Relaxed structures: Ni3Si

In Ni3Si, every Ni atom was replaced by Li or Ir. Each began in the structure of Ni3Si, and the atoms and the lattice relaxed within its symmetry.

Li3Si (Pm-3m), unstable to distortion according to a learned potential, relaxed in AM05 (Quantum ESPRESSO):
{"group": "Pm-3m", "cell": {"a": 3.92}, "sites": [["Li", "3c", 0, 0.5, 0.5], ["Si", "1a", 0, 0, 0]]}

Li3Si (Pm-3m), unstable to distortion according to a learned potential, relaxed in PBE (SIESTA):
{"group": "Pm-3m", "cell": {"a": 3.975}, "sites": [["Li", "3c", 0, 0.5, 0.5], ["Si", "1a", 0, 0, 0]]}

Ir3Si (Pm-3m), unstable to distortion according to a learned potential, relaxed in PBEsol (our DFT code):
{"group": "Pm-3m", "cell": {"a": 3.791}, "sites": [["Ir", "3c", 0, 0.5, 0.5], ["Si", "1a", 0, 0, 0]]}

Ir3Si (Pm-3m), unstable to distortion according to a learned potential, relaxed in AM05 (Quantum ESPRESSO):
{"group": "Pm-3m", "cell": {"a": 3.783}, "sites": [["Ir", "3c", 0, 0.5, 0.5], ["Si", "1a", 0, 0, 0]]}

Ir3Si (Pm-3m), held on the lattice of Ni3Si, relaxed in PBEsol (our DFT code):
{"group": "Pm-3m", "cell": {"a": 3.461}, "sites": [["Ir", "3c", 0, 0.5, 0.5], ["Si", "1a", 0, 0, 0]]}

Ir3Si (Pm-3m), held on the lattice of Ni3Si, relaxed in AM05 (Quantum ESPRESSO):
{"group": "Pm-3m", "cell": {"a": 3.454}, "sites": [["Ir", "3c", 0, 0.5, 0.5], ["Si", "1a", 0, 0, 0]]}
